Relaxed structures: Ta3AlC2

In Ta3AlC2, one Al atom in 8 was replaced by Li or Pt. All runs used one cell of 48 atoms, in which the atoms and the lattice relaxed.

Ta3AlC2 (P63/mmc), relaxed in HISS:
{"group": "P6_3/mmc", "cell": {"a": 3.07, "c": 19.121}, "sites": [["Al", "2b", 0, 0, 0.25], ["C", "4f", "1/3", "2/3", 0.0679], ["Ta", "2a", 0, 0, 0], ["Ta", "4f", "1/3", "2/3", 0.6338]]}

Li substituting for Al in Ta3AlC2 (P63/mmc), 1 in 8, relaxed in r2SCAN:
{"group": "P-6m2", "cell": {"a": 6.191, "c": 19.152}, "sites": [["Al", "1b", 0, 0, 0.5], ["Al", "3j", 0.0055, 0.5027, 0], ["Al", "3k", 0.0001, 0.5, 0.5], ["C", "2h", "1/3", "2/3", 0.1809], ["C", "2i", "2/3", "1/3", 0.3187], ["C", "6n", 0.1667, 0.3333, 0.3186], ["C", "6n", 0.3342, 0.1671, 0.1817], ["Li", "1a", 0, 0, 0], ["Ta", "2g", 0, 0, 0.2499], ["Ta", "2h", "1/3", "2/3", 0.3843], ["Ta", "2i", "2/3", "1/3", 0.1161], ["Ta", "6n", 0.1663, 0.3327, 0.1173], ["Ta", "6n", 0.3334, 0.1667, 0.3843], ["Ta", "6n", 0.5002, 0.0003, 0.2496]]}

Li substituting for Al in Ta3AlC2 (P63/mmc), 1 in 8, relaxed in PBEsol:
{"group": "P-6m2", "cell": {"a": 6.165, "c": 19.073}, "sites": [["Al", "1b", 0, 0, 0.5], ["Al", "3j", 0.0043, 0.5021, 0], ["Al", "3k", 0.0003, 0.5001, 0.5], ["C", "2h", "1/3", "2/3", 0.1807], ["C", "2i", "2/3", "1/3", 0.3188], ["C", "6n", 0.1666, 0.3333, 0.3187], ["C", "6n", 0.3341, 0.1671, 0.1815], ["Li", "1a", 0, 0, 0], ["Ta", "2g", 0, 0, 0.2498], ["Ta", "2h", "1/3", "2/3", 0.3838], ["Ta", "2i", "2/3", "1/3", 0.1165], ["Ta", "6n", 0.1664, 0.3329, 0.1176], ["Ta", "6n", 0.3334, 0.1667, 0.3839], ["Ta", "6n", 0.5002, 0.0003, 0.2497]]}

Li substituting for Al in Ta3AlC2 (P63/mmc), 1 in 8, relaxed in HSE06:
{"group": "P-6m2", "cell": {"a": 6.176, "c": 19.121}, "sites": [["Al", "1b", 0, 0, 0.5], ["Al", "3j", 0.0046, 0.5023, 0], ["Al", "3k", 0.0001, 0.5, 0.5], ["C", "2h", "1/3", "2/3", 0.1811], ["C", "2i", "2/3", "1/3", 0.3185], ["C", "6n", 0.1667, 0.3334, 0.3184], ["C", "6n", 0.334, 0.167, 0.1819], ["Li", "1a", 0, 0, 0], ["Ta", "2g", 0, 0, 0.2499], ["Ta", "2h", "1/3", "2/3", 0.3841], ["Ta", "2i", "2/3", "1/3", 0.1164], ["Ta", "6n", 0.1663, 0.3325, 0.1175], ["Ta", "6n", 0.3335, 0.1667, 0.3841], ["Ta", "6n", 0.5002, 0.0003, 0.2496]]}

Li substituting for Al in Ta3AlC2 (P63/mmc), 1 in 8, relaxed in HISS:
{"group": "P-6m2", "cell": {"a": 6.154, "c": 19.086}, "sites": [["Al", "1b", 0, 0, 0.5], ["Al", "3j", 0.0047, 0.5024, 0], ["Al", "3k", 0.0001, 0.5001, 0.5], ["C", "2h", "1/3", "2/3", 0.1814], ["C", "2i", "2/3", "1/3", 0.3183], ["C", "6n", 0.1667, 0.3334, 0.3182], ["C", "6n", 0.334, 0.167, 0.1822], ["Li", "1a", 0, 0, 0], ["Ta", "2g", 0, 0, 0.2499], ["Ta", "2h", "1/3", "2/3", 0.3841], ["Ta", "2i", "2/3", "1/3", 0.1165], ["Ta", "6n", 0.1662, 0.3324, 0.1175], ["Ta", "6n", 0.3334, 0.1667, 0.3841], ["Ta", "6n", 0.5002, 0.0004, 0.2497]]}

Pt substituting for Al in Ta3AlC2 (P63/mmc), 1 in 8, relaxed in r2SCAN:
{"group": "P-6m2", "cell": {"a": 6.187, "c": 19.176}, "sites": [["Al", "1b", 0, 0, 0.5], ["Al", "3j", 0.5039, 0.0078, 0], ["Al", "3k", 0.5001, 0.0001, 0.5], ["C", "2h", "1/3", "2/3", 0.1811], ["C", "2i", "2/3", "1/3", 0.3189], ["C", "6n", 0.1666, 0.3332, 0.3186], ["C", "6n", 0.3336, 0.1668, 0.1816], ["Pt", "1a", 0, 0, 0], ["Ta", "2g", 0, 0, 0.249], ["Ta", "2h", "1/3", "2/3", 0.3845], ["Ta", "2i", "2/3", "1/3", 0.1187], ["Ta", "6n", 0.0002, 0.5001, 0.2501], ["Ta", "6n", 0.1659, 0.3318, 0.1167], ["Ta", "6n", 0.3336, 0.1668, 0.3842]]}

Pt substituting for Al in Ta3AlC2 (P63/mmc), 1 in 8, relaxed in PBEsol:
{"group": "P-6m2", "cell": {"a": 6.162, "c": 19.094}, "sites": [["Al", "1b", 0, 0, 0.5], ["Al", "3j", 0.5037, 0.0075, 0], ["Al", "3k", 0.5001, 0.0002, 0.5], ["C", "2h", "1/3", "2/3", 0.1809], ["C", "2i", "2/3", "1/3", 0.319], ["C", "6n", 0.1666, 0.3332, 0.3187], ["C", "6n", 0.3336, 0.1668, 0.1814], ["Pt", "1a", 0, 0, 0], ["Ta", "2g", 0, 0, 0.2492], ["Ta", "2h", "1/3", "2/3", 0.3841], ["Ta", "2i", "2/3", "1/3", 0.1189], ["Ta", "6n", 0.0002, 0.5001, 0.25], ["Ta", "6n", 0.1657, 0.3314, 0.1169], ["Ta", "6n", 0.3336, 0.1668, 0.3838]]}

Pt substituting for Al in Ta3AlC2 (P63/mmc), 1 in 8, relaxed in HSE06:
{"group": "P-6m2", "cell": {"a": 6.173, "c": 19.148}, "sites": [["Al", "1b", 0, 0, 0.5], ["Al", "3j", 0.5038, 0.0075, 0], ["Al", "3k", 0.5, 0, 0.5], ["C", "2h", "1/3", "2/3", 0.1814], ["C", "2i", "2/3", "1/3", 0.3188], ["C", "6n", 0.1666, 0.3331, 0.3184], ["C", "6n", 0.3338, 0.1669, 0.1818], ["Pt", "1a", 0, 0, 0], ["Ta", "2g", 0, 0, 0.2489], ["Ta", "2h", "1/3", "2/3", 0.3844], ["Ta", "2i", "2/3", "1/3", 0.119], ["Ta", "6n", 0.0001, 0.5001, 0.2501], ["Ta", "6n", 0.1659, 0.3317, 0.117], ["Ta", "6n", 0.3336, 0.1668, 0.384]]}

Pt substituting for Al in Ta3AlC2 (P63/mmc), 1 in 8, relaxed in HISS:
{"group": "P-6m2", "cell": {"a": 6.152, "c": 19.107}, "sites": [["Al", "1b", 0, 0, 0.5], ["Al", "3j", 0.5039, 0.0079, 0], ["Al", "3k", 0.0004, 0.5002, 0.5], ["C", "2h", "1/3", "2/3", 0.1817], ["C", "2i", "2/3", "1/3", 0.3187], ["C", "6n", 0.1665, 0.3331, 0.3182], ["C", "6n", 0.3337, 0.1669, 0.1821], ["Pt", "1a", 0, 0, 0], ["Ta", "2g", 0, 0, 0.2489], ["Ta", "2h", "1/3", "2/3", 0.3844], ["Ta", "2i", "2/3", "1/3", 0.1191], ["Ta", "6n", 0.0001, 0.5001, 0.2502], ["Ta", "6n", 0.166, 0.332, 0.1171], ["Ta", "6n", 0.3336, 0.1668, 0.384]]}
